Computed properties of TiV3CN3 (Pm-3m)

This crystal was modelled from TiNb3CN3 (Pm-3m; itself made from NbN by substitution) by replacing Nb by V.

We optimised the atoms and lattice with plane-wave r2SCAN in our DFT code, keeping the symmetry. For comparison we relaxed it with the hybrid HSE06 (our DFT code), PBEsol (our DFT code) and the machine-learned potential SevenNet-l3i5.

Computing times, on virtual CPUs of a shared Intel Xeon server
Method | k-points | One run
r2SCAN (our DFT code) | 9×9×9 | 34 s on 1 CPU
r2SCAN (VASP) | 9×9×9 | not given
PBEsol (our DFT code) | 9×9×9 | 23 s on 1 CPU
rMS-RPBEl (VASP) | 9×9×9 | not given
LAK (VASP) | 9×9×9 | not given
HSE06 (our DFT code) | 7×7×7 | 58 s on 2 CPUs
HSEsol (our DFT code) | 7×7×7 | 60 s on 2 CPUs
SevenNet-l3i5 | n/a | under 1 s on 1 CPU
PBEsol+DMFT (w2dynamics) | 16×16×16 | not given
One run is the wall time to compute the 8-atom cell from scratch, at fixed geometry with those k-points, plus any analysis of its bands, orbitals and charges, which differs between methods. DMFT's k-points and times are for primitive cells, which can have fewer atoms, and one run covers its bands and all the iterations of its loop.

The formation energy's elemental references include diamond-cubic C. HSE06 tends to make a metal's bands too wide and its moments too large, so a GGA is often nearer to measurement. The density of states is a broadened average over interpolated bands, and can be 20% or more from the value at the Fermi level itself.

Cubic, Pm-3m (No. 221), with a = 4.144 Å
C 1a (0, 0, 0)
N 3c (0, 1/2, 1/2)
Ti 1b (1/2, 1/2, 1/2)
V 3d (0, 0, 1/2)

At 0 K, PBEsol finds no imaginary vibration in a supercell of 216 atoms, though SevenNet-l3i5 finds it unstable, with imaginary vibration at the zone centre (down to 125i cm⁻¹).

Property | r2SCAN | HSE06 | PBEsol | SevenNet-l3i5
Formation energy (eV/atom) | −1.210 | −1.098 | −1.198 | −1.042
Volume per atom (Å³) | 8.90 | 8.70 | 8.72 | 8.90
Bulk modulus (GPa) | n/a | 344 | 329 | 286
Density of states at E_F (states/eV per atom) | 0.68 | 0.54 | 0.66 | n/a
Shear modulus (GPa) | n/a | n/a | 195 | 89
Debye temperature from elasticity (K) | n/a | n/a | 911 | 626
Highest phonon at Γ (cm⁻¹) | n/a | 624 | 605 | 572

It has no band gap in r2SCAN, and the states at the Fermi level are mainly V d. It has none in HSE06 or HSEsol either. Dynamical mean-field theory (PBEsol+DMFT in w2dynamics; U = 4.6 eV and J = 0.57 eV on Ti d; U = 5.8 eV and J = 0.64 eV on V d; a static U of 6 eV on N p) describes the paramagnet at 600 K. Such results depend on U and J, and some true Mott insulators stay metals. The paramagnet is a Fermi liquid. It has a mass enhancement of 1.5 and no large unscreened d moment.